Relaxed structures from a DFT study of interstitial Ni in BAs (F-43m); neutral

They can include metastable forms, forms that only their symmetry keeps from distorting, and reference structures, such as a clean host or a free molecule. Many lattices were held, and may come from another functional.

A supercell with the defect (32 As, 32 B and 1 Ni atoms), relaxed in r2SCAN:
65
Lattice="0 9.573 0 -9.573 0 0 0 0 9.573" pbc="T T T"
B -7.154 2.419 0.025
B -2.409 2.404 0.01
B -4.785 4.788 -0.001
B -0.011 4.802 0.01
B -7.169 7.164 0.01
B -2.395 7.178 -0.001
B -0.026 9.547 0.025
B -4.771 9.562 0.01
As -3.59 1.196 1.204
As -5.976 3.597 1.203
As -1.198 3.591 1.197
As -8.376 5.983 1.204
As -3.59 5.983 1.195
As -5.982 8.375 1.197
As -1.204 8.369 1.203
As -8.376 1.196 1.259
B -2.395 0 2.394
B -4.785 2.393 2.394
B -0.011 2.404 2.407
B -7.18 4.788 2.394
B -2.394 4.787 2.393
B -4.786 7.179 2.393
B 0 7.178 2.394
B -7.169 9.562 2.407
As -5.975 1.196 3.589
As -1.205 1.196 3.589
As -8.376 3.598 3.589
As -3.59 3.589 3.589
As -5.983 5.983 3.589
As -1.197 5.983 3.589
As -8.376 8.368 3.589
As -3.59 8.376 3.589
B -4.785 0 4.784
B -7.169 2.404 4.77
B -2.395 2.393 4.784
B -4.786 4.787 4.785
B 0 4.788 4.784
B -7.18 7.178 4.784
B -2.394 7.179 4.785
B -0.011 9.562 4.77
As -8.376 1.196 5.919
As -3.59 1.196 5.974
As -5.982 3.591 5.981
As -1.204 3.597 5.975
As -8.376 5.983 5.974
As -3.59 5.983 5.982
As -5.976 8.369 5.975
As -1.198 8.375 5.981
B -4.771 2.404 7.168
B -0.026 2.419 7.153
B -7.169 4.801 7.168
B -2.395 4.788 7.179
B -4.785 7.178 7.179
B -0.011 7.164 7.168
B -7.154 9.547 7.153
B -2.408 9.562 7.168
Ni -8.377 1.197 8.375
As -5.92 1.196 8.376
As -1.26 1.196 8.375
As -3.59 3.598 8.375
As -8.377 3.653 8.375
As -5.975 5.983 8.375
As -1.205 5.983 8.375
As -8.376 8.312 8.375
As -3.59 8.368 8.375

A supercell with the defect (108 As, 108 B and 1 Ni atoms), relaxed in r2SCAN:
217
Lattice="0 14.3596 0 -14.3596 0 0 0 0 14.3596" pbc="T T T"
B -4.788 0 0
B -11.94 2.42 0.026
B -7.178 2.394 0
B -2.412 2.406 0.012
B -9.568 4.791 0
B -4.79 4.791 0
B -0.013 4.805 0.012
B -11.966 7.181 0
B -7.178 7.181 0
B -2.397 7.184 0
B -9.568 9.569 0
B -4.788 9.572 0
B 0 9.572 0
B -11.953 11.948 0.012
B -7.175 11.962 0
B -2.397 11.962 0
B -9.554 14.347 0.012
B -0.026 14.334 0.026
As -8.37 1.196 1.204
As -3.597 1.197 1.204
As -10.761 3.599 1.206
As -5.984 3.591 1.198
As -1.199 3.592 1.199
As -13.164 5.99 1.204
As -8.374 5.986 1.198
As -3.592 5.985 1.197
As -10.769 8.376 1.198
As -5.983 8.376 1.198
As -1.198 8.377 1.198
As -13.163 10.763 1.204
As -8.375 10.768 1.197
As -3.593 10.767 1.198
As -10.767 13.16 1.199
As -5.983 13.162 1.198
As -1.206 13.154 1.206
As -13.163 1.196 1.263
B -7.175 0 2.397
B -2.397 0 2.397
B -9.568 2.394 2.397
B -4.79 2.394 2.397
B -0.013 2.406 2.412
B -11.966 4.791 2.397
B -7.179 4.788 2.394
B -2.395 4.789 2.395
B -9.572 7.18 2.394
B -4.787 7.181 2.394
B 0 7.184 2.397
B -11.966 9.569 2.397
B -7.179 9.573 2.394
B -2.394 9.573 2.394
B -9.571 11.965 2.395
B -4.787 11.966 2.394
B 0 11.962 2.397
B -11.953 14.347 2.412
As -10.763 1.196 3.597
As -5.983 1.196 3.594
As -1.204 1.197 3.597
As -13.164 3.596 3.597
As -8.374 3.591 3.593
As -3.592 3.59 3.592
As -10.769 5.986 3.593
As -5.983 5.984 3.591
As -1.197 5.985 3.592
As -13.163 8.376 3.594
As -8.376 8.376 3.591
As -3.591 8.376 3.591
As -10.769 10.768 3.592
As -5.983 10.769 3.591
As -1.198 10.767 3.593
As -13.163 13.156 3.597
As -8.375 13.162 3.592
As -3.593 13.162 3.593
B -9.568 0 4.79
B -4.788 0 4.788
B 0 0 4.788
B -11.966 2.394 4.788
B -7.178 2.394 4.788
B -2.397 2.394 4.79
B -9.572 4.788 4.787
B -4.787 4.788 4.787
B 0 4.791 4.79
B -11.966 7.181 4.788
B -7.179 7.18 4.786
B -2.394 7.181 4.787
B -9.572 9.573 4.787
B -4.787 9.573 4.786
B 0 9.572 4.788
B -11.966 11.962 4.79
B -7.179 11.966 4.787
B -2.394 11.966 4.787
As -13.163 1.196 5.983
As -8.373 1.196 5.983
As -3.594 1.196 5.983
As -10.769 3.591 5.983
As -5.983 3.59 5.983
As -1.198 3.591 5.984
As -13.163 5.987 5.983
As -8.376 5.984 5.983
As -3.591 5.984 5.983
As -10.769 8.376 5.983
As -5.983 8.376 5.983
As -1.198 8.376 5.983
As -13.163 10.766 5.983
As -8.376 10.769 5.983
As -3.591 10.769 5.983
As -10.769 13.162 5.984
As -5.983 13.162 5.983
As -1.198 13.162 5.983
B -11.966 0 7.178
B -7.178 0 7.178
B -2.397 0 7.175
B -9.568 2.394 7.175
B -4.788 2.394 7.178
B 0 2.394 7.178
B -11.966 4.791 7.175
B -7.179 4.788 7.179
B -2.394 4.788 7.179
B -9.572 7.181 7.179
B -4.787 7.18 7.179
B 0 7.181 7.178
B -11.966 9.572 7.178
B -7.179 9.573 7.179
B -2.394 9.573 7.179
B -9.572 11.966 7.179
B -4.787 11.966 7.179
B 0 11.962 7.175
As -10.763 1.197 8.37
As -5.983 1.196 8.373
As -1.204 1.196 8.37
As -13.163 3.596 8.37
As -8.375 3.59 8.375
As -3.593 3.591 8.374
As -10.769 5.985 8.375
As -5.983 5.984 8.376
As -1.198 5.986 8.374
As -13.163 8.376 8.373
As -8.376 8.376 8.376
As -3.591 8.376 8.376
As -10.769 10.767 8.374
As -5.983 10.769 8.376
As -1.197 10.768 8.375
As -13.164 13.156 8.37
As -8.374 13.162 8.374
As -3.592 13.162 8.375
B -9.568 0 9.568
B -4.79 0 9.568
B -11.953 2.406 9.554
B -7.175 2.394 9.568
B -2.397 2.394 9.568
B -9.571 4.789 9.571
B -4.787 4.788 9.572
B 0 4.791 9.568
B -11.966 7.184 9.568
B -7.179 7.181 9.572
B -2.394 7.18 9.572
B -9.572 9.573 9.572
B -4.787 9.573 9.572
B 0 9.569 9.568
B -11.966 11.962 9.568
B -7.179 11.966 9.572
B -2.395 11.965 9.571
B -0.013 14.347 9.554
As -13.163 1.196 10.704
As -8.37 1.197 10.763
As -3.597 1.196 10.763
As -10.767 3.592 10.767
As -5.983 3.591 10.769
As -1.206 3.599 10.761
As -13.163 5.99 10.763
As -8.375 5.985 10.769
As -3.593 5.986 10.769
As -10.769 8.377 10.769
As -5.983 8.376 10.769
As -1.198 8.376 10.769
As -13.164 10.763 10.763
As -8.374 10.767 10.769
As -3.592 10.768 10.769
As -10.761 13.154 10.761
As -5.984 13.162 10.769
As -1.199 13.16 10.767
B -0.026 2.42 11.94
B -11.94 14.334 11.94
B -7.178 0 11.966
B -9.554 2.406 11.953
B -4.788 2.394 11.966
B -11.953 4.805 11.953
B -7.175 4.791 11.966
B -2.397 4.791 11.966
B -9.568 7.184 11.966
B -4.788 7.181 11.966
B 0 7.181 11.966
B -11.966 9.572 11.966
B -7.178 9.572 11.966
B -2.397 9.569 11.966
B -0.013 11.948 11.953
B -9.568 11.962 11.966
B -4.79 11.962 11.966
B -2.412 14.347 11.953
Ni -13.163 1.197 13.163
As -10.704 1.196 13.163
As -5.983 1.196 13.163
As -1.263 1.196 13.163
As -8.37 3.596 13.163
As -3.597 3.596 13.164
As -13.163 3.656 13.163
As -10.763 5.99 13.163
As -5.983 5.987 13.163
As -1.204 5.99 13.164
As -13.163 8.376 13.163
As -8.373 8.376 13.163
As -3.594 8.376 13.163
As -10.763 10.763 13.164
As -5.983 10.766 13.163
As -1.204 10.763 13.163
As -13.163 13.096 13.163
As -8.37 13.156 13.164
As -3.597 13.156 13.163

A supercell with the defect (32 As, 32 B and 1 Ni atoms), relaxed in HSE06 with r2SCAN's correction to the forces for the k-mesh:
65
Lattice="0 9.5368 0 -9.5368 0 0 0 0 9.5368" pbc="T T T"
B -7.125 2.412 0.026
B -2.398 2.396 0.01
B -4.765 4.772 -0.001
B -0.01 4.785 0.01
B -7.141 7.138 0.01
B -2.385 7.151 -0.001
B -4.752 9.527 0.01
B -0.026 9.511 0.026
As -3.577 1.191 1.201
As -5.953 3.584 1.202
As -1.194 3.576 1.194
As -8.346 5.959 1.201
As -3.577 5.959 1.193
As -5.961 8.343 1.194
As -1.202 8.335 1.202
As -8.346 1.191 1.256
B -2.385 0.001 2.385
B -4.765 2.385 2.385
B -0.01 2.396 2.398
B -7.151 4.772 2.385
B -2.384 4.77 2.384
B -4.767 7.153 2.384
B 0.001 7.151 2.385
B -7.141 9.527 2.398
As -5.953 1.191 3.577
As -1.201 1.191 3.577
As -8.346 3.584 3.577
As -3.577 3.575 3.577
As -5.962 5.959 3.577
As -1.193 5.959 3.577
As -8.346 8.335 3.577
As -3.577 8.344 3.577
B -4.765 0.001 4.765
B -7.141 2.396 4.752
B -2.385 2.385 4.765
B -4.767 4.77 4.767
B 0.001 4.772 4.765
B -7.151 7.151 4.765
B -2.384 7.153 4.767
B -0.01 9.527 4.752
As -8.346 1.191 5.898
As -3.577 1.191 5.953
As -5.961 3.576 5.961
As -1.202 3.584 5.953
As -8.346 5.959 5.953
As -3.577 5.959 5.962
As -5.953 8.335 5.953
As -1.194 8.343 5.961
B -4.752 2.396 7.141
B -0.026 2.412 7.125
B -7.141 4.785 7.141
B -0.01 7.138 7.141
B -7.125 9.511 7.125
B -2.398 9.527 7.141
B -2.385 4.772 7.151
B -4.765 7.151 7.151
Ni -8.345 1.192 8.345
As -5.898 1.191 8.346
As -1.256 1.191 8.346
As -8.346 3.638 8.346
As -3.577 3.584 8.346
As -5.953 5.959 8.346
As -1.201 5.959 8.346
As -8.346 8.28 8.346
As -3.577 8.335 8.346

A supercell with the defect (32 As, 32 B and 1 Ni atoms), relaxed in PBEsol with r2SCAN's correction to the forces for the k-mesh:
65
Lattice="0 9.5552 0 -9.5552 0 0 0 0 9.5552" pbc="T T T"
B -7.139 2.416 0.025
B -2.403 2.401 0.011
B -4.775 4.78 -0.001
B -0.011 4.794 0.011
B -7.154 7.152 0.011
B -2.39 7.165 -0.001
B -4.761 9.545 0.011
B -0.026 9.529 0.026
As -3.584 1.193 1.204
As -5.965 3.59 1.203
As -1.197 3.584 1.197
As -8.362 5.971 1.204
As -3.584 5.971 1.195
As -5.971 8.358 1.197
As -1.204 8.351 1.204
As -8.362 1.193 1.259
B -2.39 0 2.39
B -4.775 2.39 2.39
B -0.01 2.401 2.403
B -7.165 4.781 2.39
B -2.389 4.779 2.388
B -4.776 7.166 2.389
B 0 7.165 2.39
B -7.154 9.545 2.403
As -5.964 1.193 3.584
As -1.204 1.193 3.584
As -8.362 3.591 3.584
As -3.584 3.582 3.584
As -5.973 5.971 3.584
As -1.195 5.971 3.584
As -8.362 8.351 3.584
As -3.584 8.36 3.584
B -4.775 0.001 4.775
B -7.154 2.401 4.761
B -2.39 2.39 4.774
B -4.776 4.779 4.776
B 0.001 4.781 4.774
B -7.165 7.165 4.774
B -2.389 7.166 4.776
B -0.01 9.545 4.762
As -8.361 1.194 5.909
As -3.584 1.193 5.964
As -5.971 3.584 5.971
As -1.203 3.59 5.965
As -8.362 5.971 5.964
As -3.584 5.971 5.973
As -5.965 8.352 5.965
As -1.197 8.358 5.972
B -0.025 2.417 7.139
B -7.139 9.53 7.139
B -4.761 2.401 7.154
B -7.154 4.794 7.154
B -2.39 4.781 7.165
B -4.774 7.165 7.165
B -0.01 7.152 7.154
B -2.403 9.545 7.154
Ni -8.363 1.195 8.36
As -5.909 1.194 8.362
As -1.259 1.193 8.362
As -8.362 3.647 8.361
As -3.584 3.591 8.362
As -5.964 5.971 8.362
As -1.204 5.971 8.362
As -8.362 8.296 8.362
As -3.584 8.351 8.362
